Crystal record: Cs3RbCl4 (Im-3m)

This crystal was derived from RbCl (Pm-3m) by replacing 75% of the Rb by Cs in an ordered pattern.

Method
We optimised the atoms and lattice with plane-wave PBEsol in VASP, keeping the symmetry. We then ran r2SCAN (Quantum ESPRESSO) on the result. For comparison we relaxed it with the machine-learned potential MACE-MPA-0.

Computing times, on virtual CPUs of a shared server
Method | k-points | One run
PBEsol (VASP) | 5×5×5 | not given
r2SCAN (Quantum ESPRESSO) | 5×5×5 | 4.9 min on 2 CPUs
MACE-MPA-0 | n/a | under 1 s on 1 CPU
One run is the wall time to compute the 8-atom cell from scratch, at fixed geometry with those k-points, plus any analysis of its bands, orbitals and charges, which differs between methods.

Structure
The crystal is cubic (Im-3m). Its primitive cell in POSCAR format:
Cs3RbCl4
1.0
4.0336 4.0336 4.0336
-4.0336 4.0336 -4.0336
-4.0336 -4.0336 4.0336
Cl Cs Rb
4 3 1
Direct
0.5 0 0
0.5 0.5 0.5
0 0 0.5
0 0.5 0
0 0 0
0 0.5 0.5
0.5 0.5 0
0.5 0 0.5

Properties
Band gap (eV): PBEsol gives 4.96, r2SCAN gives 5.77
Formation energy (eV/atom): PBEsol gives −1.977, MACE-MPA-0 gives −2.007
Volume per atom (Å³): PBEsol gives 32.81, MACE-MPA-0 gives 35.89
Mean static permittivity: PBEsol gives 9.2
Bulk modulus (GPa): PBEsol gives 19, MACE-MPA-0 gives 17
Harmonic-mean electron mass (m_e): PBEsol gives 0.381, r2SCAN gives 0.407
Harmonic-mean hole mass (m_e): PBEsol gives 1.22, r2SCAN gives 1.32
Mean electronic permittivity: PBEsol gives 2.92
Shear modulus (GPa): PBEsol gives 11, MACE-MPA-0 gives 9
Debye temperature from elasticity (K): PBEsol gives 173, MACE-MPA-0 gives 155

In PBEsol the gap is direct in this ordered cell; the valence edge is mainly Cl p.

Stability
At 0 K, PBEsol finds no imaginary vibration at the zone centre. Its PBEsol energy of mixing from RbCl and CsCl in the Pm-3m structure is +7 meV/atom.